Al2YLuO6 (Pm)

Al2YLuO6 was built from La2YLuO6 (Pm; itself made from La2O3 by substitution) by replacing La by Al.

Method
Structure relaxed by PBE in the program VASP. Also run on that structure: r2SCAN (VASP). Relaxed separately: the machine-learned potential MACE-MPA-0.

Computing times, on virtual CPUs of a shared server
Method | k-points | One run
PBE (VASP) | 5×7×4 | 2.8 min on 2 CPUs
r2SCAN (VASP) | 5×7×4 | 6.5 min on 2 CPUs
MACE-MPA-0 | n/a | under 1 s on 1 CPU
One run is the wall time to compute the 10-atom cell from scratch, at fixed geometry with those k-points, plus any analysis of its bands, orbitals and charges, which differs between methods.

An atom moved by 1.0 Å as the cell relaxed, so its bonds may not be those that it was built with. The cell's proportions changed by 38% as it relaxed. PBE (VASP): With the Lu_3 pseudopotential, Lu's bonds to O and F come out up to about 1% shorter than in all-electron runs with the same functional, and volumes up to 4% smaller.

Structure
{"space_group": "Pm (No. 6)", "abc_angstrom": [5.903, 3.403, 6.165], "angles": [90, 108.64, 90], "sites": [["O", "1b", 0.93, 0.5, 0.6884], ["O", "1a", 0.6686, 0, 0.3834], ["O", "1a", 0.8651, 0, 0.0171], ["O", "1a", 0.4251, 0, 0.675], ["O", "1b", 0.1527, 0.5, 0.3822], ["O", "1b", 0.3788, 0.5, 0.0155], ["Y", "1a", 0.2738, 0, 0.2205], ["Al", "1a", 0.7689, 0, 0.7025], ["Al", "1b", 0.2659, 0.5, 0.7008], ["Lu", "1b", 0.7711, 0.5, 0.2146]]}

Properties
Property | Method and value
Band gap (eV) | PBE gives 3.76, r2SCAN gives 4.43
Formation energy (eV/atom) | PBE gives −3.260, MACE-MPA-0 gives −3.395
Volume per atom (Å³) | PBE gives 11.73, MACE-MPA-0 gives 11.73
Bulk modulus (GPa) | MACE-MPA-0 gives 171

In PBE the gap is indirect; the valence edge is mainly O p; the conduction edge is mainly O s and Al s.

Stability
At 0 K, MACE-MPA-0 finds no imaginary vibration in a supercell of 20 atoms.